Sc2InGaSiO8 (Cm)

This crystal was modelled from Sc2Ga2SiO8 (C2/m; itself made from Ga4GeO8 by substitution) by replacing 50% of the Ga by Al in an ordered pattern, then replacing Al by In.

Structure relaxed by PBEsol in a DFT program. Also run on that structure: the hybrid PBE0. Relaxed separately: the machine-learned potential MACE-MPA-0.

Computing times, on virtual CPUs of a shared Intel Xeon (Granite Rapids) server
Method | k-points | One run
PBEsol | 9×9×9 | 3.5 min on 4 CPUs
r2SCAN | 9×9×9 | 4 min on 2 CPUs
PBE0 | 5×5×5 | 4.1 min on 4 CPUs
MACE-MPA-0 | n/a | under 1 s on 1 CPU
One run is the wall time to compute the 13-atom cell from scratch, at fixed geometry with those k-points, plus any analysis of its bands, orbitals and charges, which differs between methods.

A machine-learned potential finds that this structure, once disturbed, distorts and gains at least 51 meV per atom.

The crystal is monoclinic (Cm). Its primitive cell in fractional coordinates:
a, b, c = 3.012, 6.197, 8.293 Å; α, β, γ = 84.2°, 100.46°, 104.06°
O 0.1239 0.5175 0.7302
O 0.8652 0.4552 0.2752
O 0.5943 0.2021 0.9866
O 0.4161 0.8133 0.0188
O 0.3499 0.1881 0.5116
O 0.1147 0.0078 0.2215
O 0.9033 0.0201 0.7864
O 0.6403 0.8156 0.4651
Si 0.0098 0.0128 0.0069
Sc 0.5298 0.3135 0.7461
Sc 0.4561 0.6631 0.249
In 0.2422 0.842 0.6425
Ga 0.7545 0.1489 0.3602

In has 6 O at 2.04 to 2.28 Å; Ga has 6 O at 1.93 to 2.13 Å; Si has 6 O at 1.75 to 1.92 Å.

Property | Method and value
Band gap (eV) | PBEsol gives 2.93, PBE0 gives 5.43
Formation energy (eV/atom) | PBEsol gives −2.553, MACE-MPA-0 gives −2.626
Volume per atom (Å³) | PBEsol gives 11.34, MACE-MPA-0 gives 11.74
Harmonic-mean electron mass (m_e) | PBEsol gives 0.472

In PBEsol the gap is indirect; the valence edge is mainly O p.

At 0 K, MACE-MPA-0 finds it unstable, with imaginary vibration at the zone centre (down to 87i cm⁻¹).